Relaxed structures: Ga2Al2AsSb3

In Ga2Al2AsSb3, every Al atom was replaced by B or In. Each began in the structure of Ga2Al2AsSb3, and the atoms and the lattice relaxed within its symmetry.

Ga2Al2AsSb3 (R3m), relaxed in HSE03 (our DFT code):
{"group": "R3m", "cell": {"a": 4.284, "c": 41.925}, "sites": [["Al", "3a", 0, 0, 0.2534], ["Al", "3a", 0, 0, 0.749], ["As", "3a", 0, 0, 0.3123], ["Ga", "3a", 0, 0, 0.5013], ["Ga", "3a", 0, 0, 0.9966], ["Sb", "3a", 0, 0, 0.0602], ["Sb", "3a", 0, 0, 0.5646], ["Sb", "3a", 0, 0, 0.8127]]}

Ga2Al2AsSb3 (R3m), relaxed in LDA (CP2K):
{"group": "R3m", "cell": {"a": 4.229, "c": 41.365}, "sites": [["Al", "3a", 0, 0, 0.2534], ["Al", "3a", 0, 0, 0.7489], ["As", "3a", 0, 0, 0.3124], ["Ga", "3a", 0, 0, 0.5013], ["Ga", "3a", 0, 0, 0.9966], ["Sb", "3a", 0, 0, 0.0601], ["Sb", "3a", 0, 0, 0.5645], ["Sb", "3a", 0, 0, 0.8127]]}

Ga2B2AsSb3 (R3m), relaxed in PBEsol (our DFT code):
{"group": "R3m", "cell": {"a": 3.907, "c": 39.068}, "sites": [["As", "3a", 0, 0, 0.6927], ["B", "3a", 0, 0, 0.2511], ["B", "3a", 0, 0, 0.7458], ["Ga", "3a", 0, 0, 0.0034], ["Ga", "3a", 0, 0, 0.4975], ["Sb", "3a", 0, 0, 0.193], ["Sb", "3a", 0, 0, 0.4307], ["Sb", "3a", 0, 0, 0.9358]]}

Ga2B2AsSb3 (R3m), relaxed in HSE06 (our DFT code):
{"group": "R3m", "cell": {"a": 3.922, "c": 39.15}, "sites": [["As", "3a", 0, 0, 0.3073], ["B", "3a", 0, 0, 0.2542], ["B", "3a", 0, 0, 0.7491], ["Ga", "3a", 0, 0, 0.5021], ["Ga", "3a", 0, 0, 0.9966], ["Sb", "3a", 0, 0, 0.0643], ["Sb", "3a", 0, 0, 0.5692], ["Sb", "3a", 0, 0, 0.8072]]}

Ga2B2AsSb3 (R3m), relaxed in LDA (CP2K):
{"group": "R3m", "cell": {"a": 3.883, "c": 38.741}, "sites": [["As", "3a", 0, 0, 0.6926], ["B", "3a", 0, 0, 0.251], ["B", "3a", 0, 0, 0.7459], ["Ga", "3a", 0, 0, 0.0034], ["Ga", "3a", 0, 0, 0.4977], ["Sb", "3a", 0, 0, 0.1928], ["Sb", "3a", 0, 0, 0.4308], ["Sb", "3a", 0, 0, 0.9359]]}

Ga2In2AsSb3 (R3m), relaxed in HSE03 (our DFT code):
{"group": "R3m", "cell": {"a": 4.42, "c": 43.491}, "sites": [["As", "3a", 0, 0, 0.3144], ["Ga", "3a", 0, 0, 0.501], ["Ga", "3a", 0, 0, 0.9969], ["In", "3a", 0, 0, 0.2535], ["In", "3a", 0, 0, 0.7495], ["Sb", "3a", 0, 0, 0.0581], ["Sb", "3a", 0, 0, 0.562], ["Sb", "3a", 0, 0, 0.8145]]}

Ga2In2AsSb3 (R3m), relaxed in HSE06 (our DFT code):
{"group": "R3m", "cell": {"a": 4.412, "c": 43.423}, "sites": [["As", "3a", 0, 0, 0.6856], ["Ga", "3a", 0, 0, 0.0031], ["Ga", "3a", 0, 0, 0.499], ["In", "3a", 0, 0, 0.2505], ["In", "3a", 0, 0, 0.7465], ["Sb", "3a", 0, 0, 0.1855], ["Sb", "3a", 0, 0, 0.438], ["Sb", "3a", 0, 0, 0.9419]]}

Ga2In2AsSb3 (R3m), relaxed in LDA (CP2K):
{"group": "R3m", "cell": {"a": 4.357, "c": 42.872}, "sites": [["As", "3a", 0, 0, 0.6852], ["Ga", "3a", 0, 0, 0.0035], ["Ga", "3a", 0, 0, 0.499], ["In", "3a", 0, 0, 0.2505], ["In", "3a", 0, 0, 0.7462], ["Sb", "3a", 0, 0, 0.1854], ["Sb", "3a", 0, 0, 0.438], ["Sb", "3a", 0, 0, 0.9421]]}
